Relaxed structures: CdGeP2

In CdGeP2, a fraction x of the P atoms was replaced by As. Every composition used one cell of 16 atoms with 8 of these sites, and the atoms and the lattice relaxed.

CdGeAsP (P1), relaxed in PBEsol (GPAW):
16
Lattice="5.7879 -5.8206 0.0059 5.7707 -0.023 5.7588 -5.7565 -5.7897 0.0092" pbc="T T T"
Cd 2.921 -2.983 0.029
Cd 0.106 -11.439 0.092
P -1.478 -4.407 1.402
As 1.445 -1.46 1.434
As 1.478 -7.246 1.465
P 4.404 -4.288 1.506
Ge 5.734 -3.006 2.839
Ge 2.798 -0.065 2.794
Cd 0.034 -2.979 2.91
Cd 2.976 -5.645 2.964
As 4.346 -7.276 4.321
P 7.18 -4.434 4.28
As 4.347 -1.452 4.337
P 1.517 -4.284 4.387
Ge 5.7 -5.881 5.681
Ge 2.847 -3.002 5.72

CdGeAs2 (Cm), relaxed in PBEsol (GPAW):
{"group": "Cm", "cell": {"a": 7.227, "b": 4.18, "c": 7.196, "beta": 109.53}, "sites": [["As", "2a", 0.3737, 0.5, 0.6217], ["As", "2a", 0.3774, 0, 0.1316], ["Cd", "2a", 0.0046, 0, 0.0137], ["Ge", "2a", 0.4943, 0, 0.4831]]}
